Computed properties of Cu5AuAg2In6Sn2 (Fmm2)

This crystal was derived from Au3AgIn3Sn (Pmm2; itself made from Au4In3Sn by substitution) by replacing 83.3% of the Au by Cu in an ordered pattern.

How was it computed?
r2SCAN: meta-GGA DFT (VASP), gave the structure
PBEsol: plane-wave DFT (Quantum ESPRESSO), relaxed for itself

Computing times, on virtual CPUs of a shared Intel Xeon server
Method | k-points | One run
r2SCAN (VASP) | 5×5×5 | not given
r2SCAN (GPAW) | 5×5×5 | 42 min on 8 CPUs
PBEsol (Quantum ESPRESSO) | 5×5×5 | not given
One run is the wall time to compute the 16-atom cell from scratch, at fixed geometry with those k-points, plus any analysis of its bands, orbitals and charges, which differs between methods.

In a related crystal, the density of states within 0.4 eV of E_F still moved on a denser k-mesh. The density of states is a broadened average over interpolated bands, and can be 20% or more from the value at the Fermi level itself.

Where are the atoms?
The crystal is orthorhombic (Fmm2). Its primitive cell in POSCAR format:
Cu5AuAg2In6Sn2
1.0
-3.5584 4.2713 0
-3.5584 -4.2713 0
3.5584 0 10.0532
Ag In Sn Cu Au
2 6 2 5 1
Direct
0.2466 0.2466 0.9259
0.6793 0.6793 0.9259
0.6904 0.1526 0.843
0.1526 0.6904 0.843
0.0688 0.0688 0.1377
0.5829 0.5829 0.1658
0.068 0.068 0.6447
0.5768 0.5768 0.6447
0.1759 0.6759 0.3518
0.6759 0.1759 0.3518
0.0425 0.5425 0.085
0.5425 0.0425 0.085
0.5441 0.0286 0.5727
0.0286 0.5441 0.5727
0.7138 0.7138 0.4276
0.2113 0.2113 0.4226

What does the calculation predict?
Property | Method and value
Formation energy (eV/atom) | r2SCAN gives 0.017, PBEsol gives −0.015
Volume per atom (Å³) | r2SCAN gives 19.10, PBEsol gives 18.45
Density of states within 0.4 eV of E_F (states/eV per atom) | r2SCAN gives 0.30, PBEsol gives 0.30

It has no band gap in r2SCAN.

What is known of its stability?
At 0 K, the machine-learned potential PET-MAD-S 1.6 finds no imaginary vibration in a supercell of 64 atoms. Its r2SCAN energy of mixing from Au3AgIn3Sn and Cu3AgIn3Sn in the Pmm2 structure is +10 meV/atom.